BaSrNi2O6 (P-6m2)

BaSrNi2O6 was derived from BaNiO3 (P63/mmc) by replacing 50% of the Ba by Sr in an ordered pattern.

How was it computed?
We optimised the atoms and lattice with plane-wave HSE06 in our DFT code, keeping the symmetry. For comparison we relaxed it with r2SCAN (our DFT code), the hybrid HISS+SOC (our DFT code) and PBEsol+U (VASP; U = 6.2 eV on Ni d).

Computing times, on virtual CPUs of a shared AMD EPYC server
Method | k-points | One run
HSE06 (our DFT code) | 6×6×6 | 70 s on 4 CPUs
r2SCAN (our DFT code) | 6×6×6 | 51 s on 1 CPU
PBEsol+U (VASP) | 6×6×6 | not given
TM (VASP) | 6×6×6 | not given
r2SCAN+rVV10 (our DFT code) | 6×6×6 | 27 s on 1 CPU
HISS+SOC (our DFT code) | 3×3×3 | 3.8 min on 2 CPUs
RPA@r2SCAN (VASP) | n/a | not given
PBEsol+DMFT (w2dynamics) | 8×8×8 | not given
One run is the wall time to compute the 10-atom cell from scratch, at fixed geometry with those k-points, plus any analysis of its bands, orbitals and charges, which differs between methods. Semilocal runs correct the energies, forces and stresses of HISS+SOC (our DFT code) for a coarse k-mesh, and a single run's time leaves them out. The RPA's time for a cell covers about twenty starts of its program, on the primitive cell and several k-meshes, which count as one run. DMFT's k-points and times are for primitive cells, which can have fewer atoms, and one run covers its bands and all the iterations of its loop.

A machine-learned potential finds that this structure, once disturbed, distorts and gains at least 6 meV per atom. The properties listed below are for a state with no moment on Ni. HISS is a doubly range-separated hybrid on PBE, with exact exchange only at middle range.

What does the calculation predict?
Band gap (eV): HSE06 gives 3.21, r2SCAN gives 1.67, HISS+SOC gives 3.89, PBEsol+U gives 1.48
Formation energy (eV/atom): HSE06 gives −1.729, r2SCAN gives −1.935
Volume per atom (Å³): HSE06 gives 12.58, r2SCAN gives 12.59, HISS+SOC gives 12.40, PBEsol+U gives 12.04
Harmonic-mean electron mass (m_e): r2SCAN gives 1.477, PBEsol+U gives 1.390
Harmonic-mean hole mass (m_e): PBEsol+U gives 3.05

In HSE06 the gap is indirect. Local-orbital LDA+U in the program SIESTA disagrees on the harmonic-mean hole mass, giving 5.39 m_e. Dynamical mean-field theory (PBEsol+DMFT in w2dynamics; U = 8.9 eV and J = 0.93 eV on Ni d; a static U of 8 eV on O p) describes the paramagnet at 600 K. Such results depend on U and J, and a gap is typically 0.6 eV off. The paramagnet is an insulator, whose states are 44% Ni d just below the gap and 45% just above. It has a gap of about 2.0 eV and no large unscreened d moment.

What is known of its stability?
At 0 K, HSE06 finds it unstable against strain. The RPA's numerical error is about 5 meV per atom in a crystal with a clear gap and 15 in one without, or at times three times that, so it doesn't resolve smaller differences. Its formation energies count from magnetic elements whose own energies can be 0.1 to 0.2 eV per atom off. In RPA@r2SCAN (VASP), at the HSE06 geometry, this crystal's formation energy from the elements is −1.852 eV/atom.

Where are the atoms?
The crystal is hexagonal (P-6m2). Its primitive cell in POSCAR format:
BaSrNi2O6
1.0
5.5267 0 0
-2.7634 4.7863 0
0 0 4.7547
O Ni Sr Ba
6 2 1 1
Direct
0.8521 0.7041 0.25
0.1485 0.297 0.75
0.1485 0.8515 0.75
0.8521 0.1479 0.25
0.2959 0.1479 0.25
0.703 0.8515 0.75
0 0 0.9999
0 0 0.5001
0.3333 0.6667 0.25
0.6667 0.3333 0.75